Computed properties of Sr4Ir2Pt2C3N (Fmmm)

This crystal was built from Sr2IrPtN2 (Pmmm) by replacing 75% of the N by C in an ordered pattern.

r2SCAN: meta-GGA DFT, gave the structure
PBEsol: plane-wave DFT, relaxed for itself
MACE-MPA-0: machine-learned potential, relaxed for itself

Computing times, on virtual CPUs of a shared AMD EPYC server
Method | k-points | One run
r2SCAN | 7×7×7 | 1.9 min on 1 CPU
PBEsol | 7×7×7 | 70 s on 1 CPU
r2SCAN+SOC | 7×7×7 | 88 s on 4 CPUs
MACE-MPA-0 | n/a | under 1 s on 1 CPU
One run is the wall time to compute the 12-atom cell from scratch, at fixed geometry with those k-points, plus any analysis of its bands, orbitals and charges, which differs between methods.

The formation energy's elemental references include diamond-cubic C. The density of states is a broadened average over interpolated bands, and can be 20% or more from the value at the Fermi level itself.

data_Sr4Ir2Pt2C3N
_symmetry_space_group_name_H-M 'Fmmm'
_symmetry_Int_Tables_number 69
_cell_length_a 7.618
_cell_length_b 7.674
_cell_length_c 16.062
_cell_angle_alpha 90
_cell_angle_beta 90
_cell_angle_gamma 90
loop_
_atom_site_label
_atom_site_fract_x
_atom_site_fract_y
_atom_site_fract_z
C1 0.25 0.25 0.25
C2 0 0 0.5
N1 0 0 0
Sr1 0 0.248 0.1218
Ir1 0.2535 0 0
Pt1 0.25 0 0.25

Property | Method and value
Formation energy (eV/atom) | r2SCAN gives −0.449, PBEsol gives −0.295, MACE-MPA-0 gives −0.311
Volume per atom (Å³) | r2SCAN gives 19.56, PBEsol gives 19.05, MACE-MPA-0 gives 20.22
Bulk modulus (GPa) | PBEsol gives 105, MACE-MPA-0 gives 92
Density of states within 0.4 eV of E_F (states/eV per atom) | r2SCAN gives 0.33, PBEsol gives 0.36
Shear modulus (GPa) | PBEsol gives 48, MACE-MPA-0 gives 33
Debye temperature from elasticity (K) | PBEsol gives 294, MACE-MPA-0 gives 250

It has no band gap in r2SCAN.

At 0 K, r2SCAN finds no imaginary vibration at the zone centre.